Computed properties of Hg5STe4 (I4/mmm)

Hg5STe4 was modelled from Pb5STe4 (I4/mmm; itself made from Pb5SeTe4 by substitution) by replacing Pb by Hg.

PBE: plane-wave DFT (VASP), gave the structure
PET-OMat-S: machine-learned potential, relaxed for itself

Computing times, on virtual CPUs of a shared server
Method | k-points | One run
PBE (VASP) | 7×7×7 | 69 s on 12 CPUs
revTPSS (VASP) | 7×7×7 | 15 min on 4 CPUs
PET-OMat-S | n/a | under 1 s on 1 CPU
One run is the wall time to compute the 10-atom cell from scratch, at fixed geometry with those k-points, plus any analysis of its bands, orbitals and charges, which differs between methods.

A machine-learned potential finds that this structure, once disturbed, distorts and gains at least 81 meV per atom. The density of states is a broadened average over interpolated bands, and can be 20% or more from the value at the Fermi level itself. The formation energy's elemental references include the S8 molecule.

{"space_group": "I4/mmm (No. 139)", "abc_angstrom": [4.279, 4.279, 30.484], "angles": [90, 90, 90], "sites": [["S", "2b", 0, 0, 0.5], ["Te", "4e", 0, 0, 0.0934], ["Te", "4e", 0, 0, 0.3045], ["Hg", "4e", 0, 0, 0.2019], ["Hg", "4e", 0, 0, 0.4095], ["Hg", "2a", 0, 0, 0]]}

Property | PBE | PET-OMat-S
Formation energy (eV/atom) | 0.013 | 0.025
Volume per atom (Å³) | 27.90 | 28.03
Bulk modulus (GPa) | n/a | 42
Density of states at E_F (states/eV per atom) | 0.59 | n/a
Shear modulus (GPa) | n/a | 15
Debye temperature from elasticity (K) | n/a | 142
Highest phonon at Γ (cm⁻¹) | n/a | 153

It has no band gap in PBE. Local-orbital AM05 in the program SIESTA disagrees on the highest TO phonon at Γ, giving 228 cm⁻¹.

At 0 K, local-orbital AM05 in the program SIESTA finds it unstable, with imaginary vibration at the zone centre (down to 28i cm⁻¹).